Relaxed structures: BaTiSe3

In BaTiSe3, every Ti atom was replaced by Mo or Hf. Each began in the structure of BaTiSe3, and the atoms and the lattice relaxed within its symmetry.

BaTiSe3 (P63/mmc), unstable to distortion according to a learned potential, relaxed in optPBE-vdW (VASP):
{"group": "P6_3/mmc", "cell": {"a": 7.113, "c": 6.046}, "sites": [["Ba", "2c", "1/3", "2/3", 0.25], ["Se", "6h", 0.1698, 0.3396, 0.75], ["Ti", "2a", 0, 0, 0]]}

BaMoSe3 (P63/mmc), spin-polarized, relaxed in PBEsol (Quantum ESPRESSO):
{"group": "P6_3/mmc", "cell": {"a": 6.93, "c": 5.94}, "sites": [["Ba", "2c", "1/3", "2/3", 0.25], ["Mo", "2a", 0, 0, 0], ["Se", "6h", 0.1728, 0.3456, 0.75]]}

BaMoSe3 (P63/mmc), spin-polarized, relaxed in optPBE-vdW (VASP):
{"group": "P6_3/mmc", "cell": {"a": 7.106, "c": 6.055}, "sites": [["Ba", "2c", "1/3", "2/3", 0.25], ["Mo", "2a", 0, 0, 0], ["Se", "6h", 0.1713, 0.3425, 0.75]]}

BaHfSe3 (P63/mmc), unstable to distortion according to a learned potential, relaxed in PBEsol (Quantum ESPRESSO):
{"group": "P6_3/mmc", "cell": {"a": 7.072, "c": 6.252}, "sites": [["Ba", "2c", "1/3", "2/3", 0.25], ["Hf", "2a", 0, 0, 0], ["Se", "6h", 0.1744, 0.3489, 0.75]]}

BaHfSe3 (P63/mmc), unstable to distortion according to a learned potential, relaxed in optPBE-vdW (VASP):
{"group": "P6_3/mmc", "cell": {"a": 7.232, "c": 6.375}, "sites": [["Ba", "2c", "1/3", "2/3", 0.25], ["Hf", "2a", 0, 0, 0], ["Se", "6h", 0.1723, 0.3445, 0.75]]}

BaHfSe3 (P63/mmc), held on the lattice of BaTiSe3, relaxed in r2SCAN (VASP):
{"group": "P6_3/mmc", "cell": {"a": 7.084, "c": 6.055}, "sites": [["Ba", "2c", "1/3", "2/3", 0.25], ["Hf", "2a", 0, 0, 0], ["Se", "6h", 0.1749, 0.3499, 0.75]]}

BaHfSe3 (P63/mmc), held on the lattice of BaTiSe3, relaxed in PBEsol (Quantum ESPRESSO):
{"group": "P6_3/mmc", "cell": {"a": 6.946, "c": 5.912}, "sites": [["Ba", "2c", "1/3", "2/3", 0.25], ["Hf", "2a", 0, 0, 0], ["Se", "6h", 0.1794, 0.3588, 0.75]]}

BaHfSe3 (P63/mmc), held on the lattice of BaTiSe3, relaxed in optPBE-vdW (VASP):
{"group": "P6_3/mmc", "cell": {"a": 7.113, "c": 6.046}, "sites": [["Ba", "2c", "1/3", "2/3", 0.25], ["Hf", "2a", 0, 0, 0], ["Se", "6h", 0.1768, 0.3536, 0.75]]}
